Crystal record: MnFe5Ni6 (P4/mmm)

The starting structure is that of NiFe (P4/mmm), with 1/6 of the Fe replaced by Mn in one ordered arrangement.

PBEsol: plane-wave DFT (VASP), gave the structure
MACE-MPA-0: machine-learned potential, relaxed for itself
LDA: all-electron DFT (FLEUR), at the PBEsol geometry

Computing times, on virtual CPUs of a shared server
Method | k-points | One run
PBEsol (VASP) | 13×13×2 | not given
LDA (FLEUR) | 13×13×2 | 16 min on 8 CPUs
MACE-MPA-0 | n/a | under 1 s on 1 CPU
One run is the wall time to compute the 12-atom cell from scratch, at fixed geometry with those k-points, plus any analysis of its bands, orbitals and charges, which differs between methods.

The density of states is a broadened average over interpolated bands, and can be 20% or more from the value at the Fermi level itself. The formation energy's elemental references include antiferromagnetic fcc Mn. The spins were started parallel, and another order may lie lower. The k-mesh alone can make changes of about 3% in the density of states, so its trend here is hardly resolved.

The crystal is tetragonal (P4/mmm). Its primitive cell in fractional coordinates:
a, b, c = 2.459, 2.459, 21.256 Å; α, β, γ = 90°, 90°, 90°
Mn 0 0 0
Fe 0 0 0.6667
Fe 0 0 0.8333
Fe 0 0 0.1667
Fe 0 0 0.3333
Fe 0 0 0.5
Ni 0.5 0.5 0.7502
Ni 0.5 0.5 0.9177
Ni 0.5 0.5 0.0823
Ni 0.5 0.5 0.2498
Ni 0.5 0.5 0.4166
Ni 0.5 0.5 0.5834

Formation energy (eV/atom): PBEsol gives −0.034, MACE-MPA-0 gives −0.041
Spin moment per atom (μB): PBEsol gives 1.45, LDA gives 1.33
Volume per atom (Å³): PBEsol gives 10.71, MACE-MPA-0 gives 11.44
Bulk modulus (GPa): MACE-MPA-0 gives 161
Density of states within 0.4 eV of E_F (states/eV per atom): PBEsol gives 0.94, LDA gives 1.12

It has no band gap in PBEsol, and the states at the Fermi level are mainly Fe d, Ni d and Mn d.

At 0 K, MACE-MPA-0 finds no imaginary vibration at the zone centre.